Relaxed structures: PtPdIn

Shear strain was applied to PtPdIn between [010] and [001]. The strain is the decrease of the right angle between them, in hundredths of a radian. Indices refer to the conventional cell of the ordered crystal (C2/m). Only the atoms relaxed in the strained cells.

PtPdIn (C2/m), relaxed in HISS:
{"group": "C2/m", "cell": {"a": 8.654, "b": 4.135, "c": 5.648, "beta": 102.56}, "sites": [["In", "4i", 0.1534, 0.5, 0.2999], ["Pd", "4i", 0.1715, 0.5, 0.8115], ["Pt", "2a", 0, 0, 0], ["Pt", "2c", 0, 0, 0.5]]}

PtPdIn (C2/m), +1.8% shear strain between [010] and [001], relaxed in r2SCAN:
{"group": "P-1", "cell": {"a": 4.129, "b": 4.833, "c": 5.67, "alpha": 101.92, "beta": 91.03, "gamma": 115.05}, "sites": [["In", "2i", 0.3455, 0.6919, 0.6974], ["Pd", "2i", 0.3272, 0.6566, 0.1846], ["Pt", "1a", 0, 0, 0], ["Pt", "1b", 0, 0, 0.5]]}

PtPdIn (C2/m), +1.8% shear strain between [010] and [001], relaxed in PBEsol:
{"group": "P-1", "cell": {"a": 4.108, "b": 4.803, "c": 5.633, "alpha": 102.12, "beta": 91.03, "gamma": 115.07}, "sites": [["In", "2i", 0.3444, 0.6896, 0.6961], ["Pd", "2i", 0.328, 0.6582, 0.1832], ["Pt", "1a", 0, 0, 0], ["Pt", "1b", 0, 0, 0.5]]}

PtPdIn (C2/m), +1.8% shear strain between [010] and [001], relaxed in HSE06:
{"group": "P-1", "cell": {"a": 4.145, "b": 4.809, "c": 5.664, "alpha": 101.21, "beta": 91.03, "gamma": 115.29}, "sites": [["In", "2i", 0.3458, 0.6924, 0.6996], ["Pd", "2i", 0.3277, 0.6574, 0.1874], ["Pt", "1a", 0, 0, 0], ["Pt", "1b", 0, 0, 0.5]]}

PtPdIn (C2/m), +1.8% shear strain between [010] and [001], relaxed in HISS:
{"group": "P-1", "cell": {"a": 4.136, "b": 4.788, "c": 5.648, "alpha": 100.87, "beta": 91.03, "gamma": 115.35}, "sites": [["In", "2i", 0.3461, 0.6931, 0.7002], ["Pd", "2i", 0.3275, 0.6569, 0.1885], ["Pt", "1a", 0, 0, 0], ["Pt", "1b", 0, 0, 0.5]]}

PtPdIn (C2/m), +3.6% shear strain between [010] and [001], relaxed in r2SCAN:
{"group": "P-1", "cell": {"a": 4.13, "b": 4.825, "c": 5.671, "alpha": 101.5, "beta": 92.06, "gamma": 114.85}, "sites": [["In", "2i", 0.345, 0.6918, 0.6975], ["Pd", "2i", 0.3261, 0.6566, 0.1849], ["Pt", "1a", 0, 0, 0], ["Pt", "1b", 0, 0, 0.5]]}

PtPdIn (C2/m), +3.6% shear strain between [010] and [001], relaxed in PBEsol:
{"group": "P-1", "cell": {"a": 4.109, "b": 4.795, "c": 5.633, "alpha": 101.69, "beta": 92.06, "gamma": 114.87}, "sites": [["In", "2i", 0.3439, 0.6894, 0.6962], ["Pd", "2i", 0.3269, 0.6581, 0.1834], ["Pt", "1a", 0, 0, 0], ["Pt", "1b", 0, 0, 0.5]]}

PtPdIn (C2/m), +3.6% shear strain between [010] and [001], relaxed in HSE06:
{"group": "P-1", "cell": {"a": 4.146, "b": 4.801, "c": 5.664, "alpha": 100.78, "beta": 92.06, "gamma": 115.1}, "sites": [["In", "2i", 0.3453, 0.6922, 0.6997], ["Pd", "2i", 0.3265, 0.6573, 0.1875], ["Pt", "1a", 0, 0, 0], ["Pt", "1b", 0, 0, 0.5]]}

PtPdIn (C2/m), +3.6% shear strain between [010] and [001], relaxed in HISS:
{"group": "P-1", "cell": {"a": 4.136, "b": 4.78, "c": 5.648, "alpha": 100.44, "beta": 92.06, "gamma": 115.16}, "sites": [["In", "2i", 0.3456, 0.693, 0.7003], ["Pd", "2i", 0.3265, 0.6568, 0.1887], ["Pt", "1a", 0, 0, 0], ["Pt", "1b", 0, 0, 0.5]]}

PtPdIn (C2/m), +5.4% shear strain between [010] and [001], relaxed in r2SCAN:
{"group": "P-1", "cell": {"a": 4.131, "b": 4.817, "c": 5.672, "alpha": 101.07, "beta": 93.09, "gamma": 114.65}, "sites": [["In", "2i", 0.3444, 0.6915, 0.6978], ["Pd", "2i", 0.3249, 0.6564, 0.1852], ["Pt", "1a", 0, 0, 0], ["Pt", "1b", 0, 0, 0.5]]}

PtPdIn (C2/m), +5.4% shear strain between [010] and [001], relaxed in PBEsol:
{"group": "P-1", "cell": {"a": 4.11, "b": 4.788, "c": 5.635, "alpha": 101.26, "beta": 93.09, "gamma": 114.67}, "sites": [["In", "2i", 0.3433, 0.6891, 0.6965], ["Pd", "2i", 0.3257, 0.658, 0.1837], ["Pt", "1a", 0, 0, 0], ["Pt", "1b", 0, 0, 0.5]]}

PtPdIn (C2/m), +5.4% shear strain between [010] and [001], relaxed in r2SCAN+SOC:
{"group": "P-1", "cell": {"a": 4.136, "b": 4.814, "c": 5.662, "alpha": 101.07, "beta": 93.09, "gamma": 114.71}, "sites": [["In", "2i", 0.3441, 0.6909, 0.6975], ["Pd", "2i", 0.3252, 0.6569, 0.1851], ["Pt", "1a", 0, 0, 0], ["Pt", "1b", 0, 0, 0.5]]}

PtPdIn (C2/m), +5.4% shear strain between [010] and [001], relaxed in HSE06:
{"group": "P-1", "cell": {"a": 4.147, "b": 4.793, "c": 5.665, "alpha": 100.34, "beta": 93.09, "gamma": 114.91}, "sites": [["In", "2i", 0.3448, 0.692, 0.6999], ["Pd", "2i", 0.3253, 0.6571, 0.1878], ["Pt", "1a", 0, 0, 0], ["Pt", "1b", 0, 0, 0.5]]}

PtPdIn (C2/m), +5.4% shear strain between [010] and [001], relaxed in HISS:
{"group": "P-1", "cell": {"a": 4.137, "b": 4.772, "c": 5.65, "alpha": 100.01, "beta": 93.09, "gamma": 114.98}, "sites": [["In", "2i", 0.345, 0.6928, 0.7006], ["Pd", "2i", 0.3254, 0.6565, 0.189], ["Pt", "1a", 0, 0, 0], ["Pt", "1b", 0, 0, 0.5]]}
